Ni2CuAl3 (P4mm)

The starting structure is that of Al (Fm-3m), with 1/3 of the Al replaced by Ni and 1/6 of the Al replaced by Cu in one ordered arrangement.

How was it computed?
PBEsol: plane-wave DFT (GPAW), gave the structure
MACE-MPA-0: machine-learned potential, relaxed for itself
PW91: plane-wave DFT (VASP), relaxed for itself

Computing times, on virtual CPUs of a shared server
Method | k-points | One run
PBEsol (GPAW) | 12×12×5 | 3 min on 2 CPUs
PW91 (VASP) | 12×12×5 | not given
LAK (VASP) | 12×12×5 | not given
MACE-MPA-0 | n/a | under 1 s on 1 CPU
One run is the wall time to compute the 6-atom cell from scratch, at fixed geometry with those k-points, plus any analysis of its bands, orbitals and charges, which differs between methods.

The density of states is a broadened average over interpolated bands, and can be 20% or more from the value at the Fermi level itself. The properties listed below are for a state with no moment on Ni. The k-mesh alone can make changes of about 3% in the density of states, so its trend here is hardly resolved.

What does the calculation predict?
Formation energy (eV/atom): PBEsol gives −0.425, MACE-MPA-0 gives −0.420, PW91 gives −0.428
Volume per atom (Å³): PBEsol gives 12.39, MACE-MPA-0 gives 12.58, PW91 gives 12.78
Bulk modulus (GPa): MACE-MPA-0 gives 142
Density of states at E_F (states/eV per atom): PBEsol gives 0.35, PW91 gives 0.36

It has no band gap in PBEsol. The force field EAM has no result, as it relaxes the parent to another structure.

What is known of its stability?
At 0 K, MACE-MPA-0 finds no imaginary vibration in a supercell of 24 atoms.

Where are the atoms?
The crystal is tetragonal, P4mm (No. 99), with a = 3.022 Å, c = 8.142 Å. Its sites are Al 1a (0, 0, 0.988), 1a (0, 0, 0.657), 1b (1/2, 1/2, 0.194); Ni 1b (1/2, 1/2, 0.836), 1a (0, 0, 0.325); Cu 1b (1/2, 1/2, 0.501).